Relaxed structures: BaTiO3

The crystal structure of BaTiO3 at 4 GPa was changed from Pm-3m to Amm2, P4mm or R3m. The composition was held, and the atoms and the lattice relaxed at 4 GPa within each structure's symmetry.

BaTiO3 (Amm2), at 4 GPa, relaxed in PBE (VASP):
{"group": "Amm2", "cell": {"a": 3.975, "b": 5.713, "c": 5.739}, "sites": [["Ba", "2a", 0, 0, 0.0038], ["O", "2a", 0, 0, 0.4875], ["O", "4e", 0.5, 0.2444, 0.7349], ["Ti", "2b", 0.5, 0, 0.5187]]}

BaTiO3 (P4mm), at 4 GPa, relaxed in PBE (VASP):
{"group": "P4mm", "cell": {"a": 3.983, "c": 4.095}, "sites": [["Ba", "1b", 0.5, 0.5, 0.5829], ["O", "1a", 0, 0, 0.5499], ["O", "2c", 0, 0.5, 0.0634], ["Ti", "1a", 0, 0, 0.1004]]}

BaTiO3 (R3m), at 4 GPa, relaxed in PBE (VASP):
{"group": "R3m", "cell": {"a": 5.684, "c": 6.992}, "sites": [["Ba", "3a", 0, 0, 0.0004], ["O", "9b", 0.1693, 0.3385, 0.3191], ["Ti", "3a", 0, 0, 0.5133]]}
